Relaxed structures: Cs2Pb2Cl3Br3

In Cs2Pb2Cl3Br3, a fraction x of the Br atoms was replaced by I. Every composition used one cell of 10 atoms with 3 of these sites, and the atoms and the lattice relaxed.

Cs2Pb2Cl3I3 (Pmmm), unstable to distortion according to a learned potential, relaxed in PBEsol (VASP):
{"group": "Pmmm", "cell": {"a": 5.581, "b": 6.295, "c": 11.962}, "sites": [["Cl", "1f", 0.5, 0.5, 0], ["Cl", "2r", 0, 0.5, 0.2168], ["Cs", "1a", 0, 0, 0], ["Cs", "1c", 0, 0, 0.5], ["I", "1h", 0.5, 0.5, 0.5], ["I", "2s", 0.5, 0, 0.2467], ["Pb", "2t", 0.5, 0.5, 0.2323]]}
